Relaxed structures: ZrGe

Films of ZrGe with (100) faces were cut to different thicknesses. Each has the bulk's composition, and bare surfaces. The in-plane lattice was held at the bulk's, and all atoms relaxed.

ZrGe (Pnma), relaxed in PBEsol (GPAW):
{"group": "Pnma", "cell": {"a": 7.016, "b": 3.893, "c": 5.363}, "sites": [["Ge", "4c", 0.0472, 0.25, 0.1533], ["Zr", "4c", 0.1773, 0.25, 0.6318]]}

The (100) surface of ZrGe (Pnma), 3.5 Å film, relaxed in PBEsol (GPAW):
4
Lattice="3.8924 0 0 0 5.3627 0 0 0 15.4841" pbc="T T F"
Zr 0.973 3.305 6.796
Ge 0.973 0.679 7.139
Ge 2.919 4.683 8.345
Zr 2.919 2.058 8.689

The (100) surface of ZrGe (Pnma), 7.0 Å film, relaxed in PBEsol (GPAW):
8
Lattice="3.8924 0 0 0 5.3627 0 0 0 18.9955" pbc="T T F"
Zr 0.973 3.322 6.856
Ge 0.973 0.711 7.153
Ge 2.919 4.659 8.114
Zr 2.919 2.034 8.965
Zr 0.973 4.716 10.031
Ge 0.973 1.978 10.882
Ge 2.919 3.392 11.843
Zr 2.919 0.64 12.14

The (100) surface of ZrGe (Pnma), 10.5 Å film, relaxed in PBEsol (GPAW):
12
Lattice="3.8924 0 0 0 5.3627 0 0 0 22.5069" pbc="T T F"
Zr 0.973 3.306 6.853
Ge 0.973 0.697 7.151
Ge 2.919 4.628 8.089
Zr 2.919 2.013 8.972
Zr 0.973 4.656 10.002
Ge 0.973 1.87 10.911
Ge 2.919 3.493 11.596
Zr 2.919 0.707 12.505
Zr 0.973 3.35 13.535
Ge 0.973 0.735 14.418
Ge 2.919 4.666 15.356
Zr 2.919 2.056 15.654

The (100) surface of ZrGe (Pnma), 14.0 Å film, relaxed in PBEsol (GPAW):
16
Lattice="3.8924 0 0 0 5.3627 0 0 0 26.0184" pbc="T T F"
Zr 0.973 3.322 6.855
Ge 0.973 0.714 7.149
Ge 2.919 4.647 8.088
Zr 2.919 2.028 8.966
Zr 0.973 4.66 10.008
Ge 0.973 1.867 10.899
Ge 2.919 3.501 11.586
Zr 2.919 0.711 12.494
Zr 0.973 3.392 13.524
Ge 0.973 0.819 14.433
Ge 2.919 4.548 15.119
Zr 2.919 1.979 16.011
Zr 0.973 4.71 17.052
Ge 0.973 1.966 17.93
Ge 2.919 3.396 18.869
Zr 2.919 0.641 19.163
